Computed properties of La2HfSn2 (Immm)

This crystal was built from La2ScSn2 (Immm) by replacing Sc by Hf.

Method
We optimised the atoms and lattice with plane-wave r2SCAN in our DFT code, keeping the symmetry. For comparison we relaxed it with the hybrid HSE06 (our DFT code) and PBEsol (our DFT code).

Computing times, on virtual CPUs of a shared AMD EPYC server
Method | k-points | One run
r2SCAN (our DFT code) | 9×9×9 | 2.2 min on 1 CPU
PBEsol (our DFT code) | 9×9×9 | 64 s on 1 CPU
OFR2 (VASP) | 9×9×9 | not given
r2SCAN+D3(BJ)-ATM (our DFT code) | 9×9×9 | 66 s on 1 CPU
HSE06 (our DFT code) | 7×7×7 | 67 s on 6 CPUs
One run is the wall time to compute the 5-atom cell from scratch, at fixed geometry with those k-points, plus any analysis of its bands, orbitals and charges, which differs between methods.

HSE06 tends to make a metal's bands too wide and its moments too large, so a GGA is often nearer to measurement. The density of states is a broadened average over interpolated bands, and can be 20% or more from the value at the Fermi level itself.

Properties
Formation energy (eV/atom): r2SCAN gives −0.617, HSE06 gives −0.646, PBEsol gives −0.562
Volume per atom (Å³): r2SCAN gives 30.25, HSE06 gives 30.11, PBEsol gives 28.97
Bulk modulus (GPa): r2SCAN gives 67, HSE06 gives 68, PBEsol gives 69
Density of states at E_F (states/eV per atom): r2SCAN gives 0.73, HSE06 gives 0.52, PBEsol gives 0.93
Shear modulus (GPa): r2SCAN gives 40, HSE06 gives 43, PBEsol gives 38
Debye temperature from elasticity (K): r2SCAN gives 243, HSE06 gives 250, PBEsol gives 237

It has no band gap in r2SCAN, and the states at the Fermi level are mainly La d and Hf d. It has none in HSE06 either. PBEsol in the program GPAW has no result, as it didn't converge within the allowed steps.

Stability
At 0 K, PBEsol finds no imaginary vibration at the zone centre.

Structure
The crystal is orthorhombic (Immm). Its primitive cell in JSON:
{"lattice_angstrom": [[-2.2727, 3.3008, 5.0403], [2.2727, -3.3008, 5.0403], [2.2727, 3.3008, -5.0403]], "species": ["Hf", "Sn", "Sn", "La", "La"], "fractional": [[0.0, 0.5, 0.5], [0.2742, 0.0, 0.2742], [0.7258, 0.0, 0.7258], [0.2952, 0.2952, 0.0], [0.7048, 0.7048, 0.0]]}